Relaxed structures: LaIn3

A uniaxial stress strained LaIn3 along [110]. Positive strain is tensile. The atoms and the rest of the lattice relaxed, so that the only stress is the imposed one.

LaIn3 (Pm-3m), relaxed in PBE+D3(BJ) (Quantum ESPRESSO):
{"group": "Pm-3m", "cell": {"a": 4.728}, "sites": [["In", "3c", 0, 0.5, 0.5], ["La", "1a", 0, 0, 0]]}

LaIn3 (Pm-3m), +1.5% uniaxial strain along [110], relaxed in PBEsol (our DFT code):
{"group": "Cmmm", "cell": {"a": 6.636, "b": 6.755, "c": 4.685}, "sites": [["In", "2b", 0, 0.5, 0], ["In", "4f", 0.25, 0.25, 0.5], ["La", "2a", 0, 0, 0]]}

LaIn3 (Pm-3m), +1.5% uniaxial strain along [110], relaxed in PBE+D3(BJ) (Quantum ESPRESSO):
{"group": "Cmmm", "cell": {"a": 6.671, "b": 6.787, "c": 4.707}, "sites": [["In", "2b", 0, 0.5, 0], ["In", "4f", 0.25, 0.25, 0.5], ["La", "2a", 0, 0, 0]]}

LaIn3 (Pm-3m), +3% uniaxial strain along [110], relaxed in PBEsol (our DFT code):
{"group": "Cmmm", "cell": {"a": 6.617, "b": 6.854, "c": 4.662}, "sites": [["In", "2b", 0, 0.5, 0], ["In", "4f", 0.25, 0.25, 0.5], ["La", "2a", 0, 0, 0]]}

LaIn3 (Pm-3m), +3% uniaxial strain along [110], relaxed in PBE+D3(BJ) (Quantum ESPRESSO):
{"group": "Cmmm", "cell": {"a": 6.654, "b": 6.887, "c": 4.682}, "sites": [["In", "2b", 0, 0.5, 0], ["In", "4f", 0.25, 0.25, 0.5], ["La", "2a", 0, 0, 0]]}

LaIn3 (Pm-3m), +4.5% uniaxial strain along [110], relaxed in PBEsol (our DFT code):
{"group": "Cmmm", "cell": {"a": 6.6, "b": 6.954, "c": 4.636}, "sites": [["In", "2b", 0, 0.5, 0], ["In", "4f", 0.25, 0.25, 0.5], ["La", "2a", 0, 0, 0]]}

LaIn3 (Pm-3m), +4.5% uniaxial strain along [110], relaxed in PBE+D3(BJ) (Quantum ESPRESSO):
{"group": "Cmmm", "cell": {"a": 6.638, "b": 6.988, "c": 4.657}, "sites": [["In", "2b", 0, 0.5, 0], ["In", "4f", 0.25, 0.25, 0.5], ["La", "2a", 0, 0, 0]]}

LaIn3 (Pm-3m), +4.5% uniaxial strain along [110], relaxed in r2SCAN (our DFT code):
{"group": "Cmmm", "cell": {"a": 6.682, "b": 7.045, "c": 4.702}, "sites": [["In", "2b", 0, 0.5, 0], ["In", "4f", 0.25, 0.25, 0.5], ["La", "2a", 0, 0, 0]]}

LaIn3 (Pm-3m), +4.5% uniaxial strain along [110], other dimensions held, relaxed in PBEsol (our DFT code):
{"group": "Cmmm", "cell": {"a": 6.655, "b": 6.954, "c": 4.706}, "sites": [["In", "2b", 0, 0.5, 0], ["In", "4f", 0.25, 0.25, 0.5], ["La", "2a", 0, 0, 0]]}

LaIn3 (Pm-3m), +4.5% uniaxial strain along [110], other dimensions held, relaxed in PBE+D3(BJ) (Quantum ESPRESSO):
{"group": "Cmmm", "cell": {"a": 6.687, "b": 6.988, "c": 4.728}, "sites": [["In", "2b", 0, 0.5, 0], ["In", "4f", 0.25, 0.25, 0.5], ["La", "2a", 0, 0, 0]]}
